Trigonal Ni4Ta2O9 from first principles

The starting structure is that of Fe4Nb2O9 (P-3c1), with Fe replaced by Ni, and Nb replaced by Ta.

Method
VASP relaxed the atoms and the lattice in PBE+U, with PBE PAW potentials (O, Ni_pv, Ta_pv), a 520 eV cutoff, Gaussian smearing of 0.05 eV, U = 6.2 eV on Ni d and 5×5×2 k-points along the computed cell's own vectors. r2SCAN was run once at that geometry, with no U, from the same starting spins. The spins are collinear and spin–orbit coupling is left out, so no moment has an orbital part. An atom's moment is the part within a sphere round it, so the atoms' moments needn't add up to the cell's. In a test, such moments on V to Ni lay typically 0.2 to 0.4 μB from measured ordered moments. In a test, a search of spin orders like the one below ended with antiparallel spins for three in four known antiferromagnets, and with parallel ones for seven in eight ferromagnets.

Computing times, on virtual CPUs of a shared Intel Xeon server
Method | k-points | Work | Runs | Total CPU time
PBE+U (VASP) | 5×5×2 | 1 cell of 30 atoms, relaxed | 6 | 4.2 h
r2SCAN (VASP) | 5×5×2 | 1 cell of 30 atoms, fixed geometry | 1 | 73 min
A total includes any relaxation, mostly from another method's geometry, and further runs for band edges, spin states, other properties or references, whose cells and meshes can differ.

The PBE+U formation energy is against the pure elements, each relaxed by the same method but with no U on Ni. It includes the fitted corrections of Wang et al. (2021) that the Materials Project uses: −0.687 eV for each O and −2.541 eV for each Ni. In a test on known compounds, such values lay typically 0.05 eV per atom from measured enthalpies, and over 0.18 in one case of ten. It doesn't show whether the crystal is stable against other compounds.

Structure
The crystal is trigonal (P-3c1). Its 30-atom cell in POSCAR format:
Ni4Ta2O9
1.0
5.1509 0 0
-2.5755 4.4608 0
0 0 14.1998
O Ni Ta
18 8 4
Direct
0.3456 0.3228 0.584
0.6544 0.6772 0.416
0.6772 0.0228 0.584
0.3228 0.3456 0.916
0.3228 0.9772 0.416
0.6772 0.6544 0.084
0.9772 0.6544 0.584
0.0228 0.6772 0.916
0.0228 0.3456 0.416
0.9772 0.3228 0.084
0.6544 0.9772 0.916
0.3456 0.0228 0.084
0.2904 0 0.75
0.7096 0 0.25
0 0.2904 0.75
0 0.7096 0.25
0.7096 0.7096 0.75
0.2904 0.2904 0.25
0.3333 0.6667 0.512
0.6667 0.3333 0.488
0.6667 0.3333 0.988
0.3333 0.6667 0.012
0.3333 0.6667 0.8132
0.6667 0.3333 0.1868
0.6667 0.3333 0.6868
0.3333 0.6667 0.3132
0 0 0.6434
0 0 0.3566
0 0 0.8566
0 0 0.1434

Spin moments in μB, in the same order of atoms:
PBE+U: −0.02 0.02 −0.02 0.02 0.02 −0.02 −0.02 0.02 0.02 −0.02 0.02 −0.02 0.00 0.00 0.00 0.00 0.00 0.00 1.79 −1.79 −1.79 1.79 1.78 −1.78 −1.78 1.78 0.00 0.00 0.00 0.00
r2SCAN: −0.04 0.04 −0.04 0.04 0.04 −0.04 −0.04 0.04 0.04 −0.04 0.04 −0.04 0.00 0.00 0.00 0.00 0.00 0.00 1.67 −1.67 −1.67 1.67 1.65 −1.65 −1.65 1.65 0.01 −0.01 −0.01 0.01

Results
Property | Method and value
Net spin moment of the 30-atom cell | PBE+U gives 0.00 μB, r2SCAN gives 0.00 μB
Formation energy | PBE+U gives −2.232 eV/atom
Volume | PBE+U gives 10.88 Å³ per atom

In PBE+U the state given has antiparallel spins that cancel, and a gap at the computed k-points. Its spins started with sizes of 3 μB on Ni. The crystal was first relaxed from a start with parallel spins, and two other patterns of signs were then tried at that geometry. The lower lay 6 meV per atom of Ni below the first state, so it was relaxed in its turn and is the one given. The first had parallel spins, with a net moment of 16.00 μB for this cell. So small a difference leaves the true order open. The relaxation kept the symmetry of the atoms and their starting spins. Any distortions of under 0.02 Å were then averaged out.